Relaxed structures: Zr3Ta4C7

The amount of P in Zr3Ta4C7 was varied, by putting it in place of one C atom (next to 6 Ta) in cells of 42, 28 and 14 atoms. In each cell the atoms and the lattice relaxed.

Zr3Ta4C7 (C2/m), relaxed in PBEsol (VASP):
{"group": "C2/m", "cell": {"a": 13.966, "b": 3.201, "c": 7.865, "beta": 112.01}, "sites": [["C", "2c", 0, 0, 0.5], ["C", "4i", 0.0705, 0.5, 0.2249], ["C", "4i", 0.1397, 0, 0.9172], ["C", "4i", 0.2128, 0.5, 0.635], ["Ta", "4i", 0.0712, 0.5, 0.7095], ["Ta", "4i", 0.1425, 0, 0.4292], ["Zr", "2a", 0, 0, 0], ["Zr", "4i", 0.2135, 0.5, 0.1442]]}

P substituting for C (next to 6 Ta) in Zr3Ta4C7 (C2/m), 4.76% P, relaxed in r2SCAN (VASP):
{"group": "C2/m", "cell": {"a": 14.17, "b": 9.739, "c": 7.971, "beta": 111.98}, "sites": [["C", "4h", 0, 0.3334, 0.5], ["C", "4i", 0.0712, 0.5, 0.2255], ["C", "4i", 0.1397, 0, 0.9169], ["C", "4i", 0.2108, 0.5, 0.637], ["C", "8j", 0.0704, 0.1675, 0.2251], ["C", "8j", 0.1407, 0.3343, 0.9215], ["C", "8j", 0.2125, 0.1671, 0.6338], ["P", "2c", 0, 0, 0.5], ["Ta", "4i", 0.0711, 0.5, 0.7057], ["Ta", "4i", 0.1555, 0, 0.4278], ["Ta", "8j", 0.0749, 0.181, 0.7231], ["Ta", "8j", 0.141, 0.3329, 0.4277], ["Zr", "2a", 0, 0, 0], ["Zr", "4g", 0, 0.3362, 0], ["Zr", "4i", 0.2148, 0.5, 0.1454], ["Zr", "8j", 0.2135, 0.1673, 0.1449]]}

P substituting for C (next to 6 Ta) in Zr3Ta4C7 (C2/m), 4.76% P, relaxed in PBEsol (VASP):
{"group": "C2/m", "cell": {"a": 14.072, "b": 9.67, "c": 7.916, "beta": 111.96}, "sites": [["C", "4h", 0, 0.3336, 0.5], ["C", "4i", 0.0711, 0.5, 0.2253], ["C", "4i", 0.1395, 0, 0.9165], ["C", "4i", 0.2105, 0.5, 0.6374], ["C", "8j", 0.0704, 0.1671, 0.225], ["C", "8j", 0.1409, 0.335, 0.9223], ["C", "8j", 0.2126, 0.1672, 0.6341], ["P", "2c", 0, 0, 0.5], ["Ta", "4i", 0.0711, 0.5, 0.7072], ["Ta", "4i", 0.1548, 0, 0.4266], ["Ta", "8j", 0.0756, 0.1805, 0.7233], ["Ta", "8j", 0.1413, 0.333, 0.428], ["Zr", "2a", 0, 0, 0], ["Zr", "4g", 0, 0.3358, 0], ["Zr", "4i", 0.2145, 0.5, 0.1459], ["Zr", "8j", 0.2134, 0.1671, 0.1442]]}

P substituting for C (next to 6 Ta) in Zr3Ta4C7 (C2/m), 7.14% P, relaxed in r2SCAN (VASP):
{"group": "P-1", "cell": {"a": 6.523, "b": 7.295, "c": 8.628, "alpha": 114.98, "beta": 100.84, "gamma": 103.0}, "sites": [["C", "1h", 0.5, 0.5, 0.5], ["C", "2i", 0.0794, 0.0859, 0.2259], ["C", "2i", 0.1379, 0.6382, 0.9179], ["C", "2i", 0.2139, 0.2149, 0.6365], ["C", "2i", 0.2892, 0.7909, 0.3669], ["C", "2i", 0.3572, 0.3577, 0.0754], ["C", "2i", 0.4245, 0.9171, 0.7748], ["P", "1g", 0, 0.5, 0.5], ["Ta", "2i", 0.1156, 0.8824, 0.5731], ["Ta", "2i", 0.1924, 0.4256, 0.2752], ["Ta", "2i", 0.3403, 0.5672, 0.7219], ["Ta", "2i", 0.3961, 0.1469, 0.4276], ["Zr", "2i", 0.0333, 0.2849, 0.856], ["Zr", "2i", 0.2477, 0.9936, 0.9941], ["Zr", "2i", 0.4648, 0.7193, 0.1445]]}

P substituting for C (next to 6 Ta) in Zr3Ta4C7 (C2/m), 7.14% P, relaxed in PBEsol (VASP):
{"group": "P-1", "cell": {"a": 6.478, "b": 7.242, "c": 8.57, "alpha": 114.99, "beta": 100.84, "gamma": 102.97}, "sites": [["C", "1h", 0.5, 0.5, 0.5], ["C", "2i", 0.0788, 0.0854, 0.2258], ["C", "2i", 0.1381, 0.6381, 0.9177], ["C", "2i", 0.2139, 0.2157, 0.6367], ["C", "2i", 0.2892, 0.7907, 0.3664], ["C", "2i", 0.357, 0.3573, 0.0741], ["C", "2i", 0.424, 0.9167, 0.7749], ["P", "1g", 0, 0.5, 0.5], ["Ta", "2i", 0.1156, 0.8819, 0.5739], ["Ta", "2i", 0.1924, 0.427, 0.2752], ["Ta", "2i", 0.3405, 0.5688, 0.723], ["Ta", "2i", 0.3951, 0.146, 0.4279], ["Zr", "2i", 0.0334, 0.2846, 0.8557], ["Zr", "2i", 0.248, 0.9947, 0.9951], ["Zr", "2i", 0.4646, 0.719, 0.1443]]}

P substituting for C (next to 6 Ta) in Zr3Ta4C7 (C2/m), 14.3% P, relaxed in r2SCAN (VASP):
14
Lattice="0 -3.2708 0 -7.1968 1.6354 -0.0084 3.0214 0 -7.5077" pbc="T T T"
C 0.76 0 -6.942
Zr -1.547 0 -6.423
C -3.836 0 -5.825
Ta 1.033 -1.635 -5.564
C -1.115 -1.635 -4.777
Ta -3.258 -1.635 -4.333
P 1.511 0 -3.754
Ta -0.917 0 -3.183
C -3.061 0 -2.739
Ta -5.209 0 -1.952
C -0.34 -1.635 -1.691
Zr -2.629 -1.635 -1.093
C -4.936 -1.635 -0.575
Zr 0 0 0

P substituting for C (next to 6 Ta) in Zr3Ta4C7 (C2/m), 14.3% P, relaxed in PBEsol (VASP):
14
Lattice="0 -3.2461 0 -7.1465 1.6231 -0.0091 2.9996 0 -7.4601" pbc="T T T"
C 0.751 0 -6.91
Zr -1.533 0 -6.379
C -3.813 0 -5.788
Ta 1.032 -1.623 -5.534
C -1.1 -1.623 -4.747
Ta -3.238 -1.623 -4.305
P 1.5 0 -3.73
Ta -0.909 0 -3.164
C -3.047 0 -2.722
Ta -5.179 0 -1.935
C -0.334 -1.623 -1.681
Zr -2.614 -1.623 -1.09
C -4.898 -1.623 -0.559
Zr 0 0 0
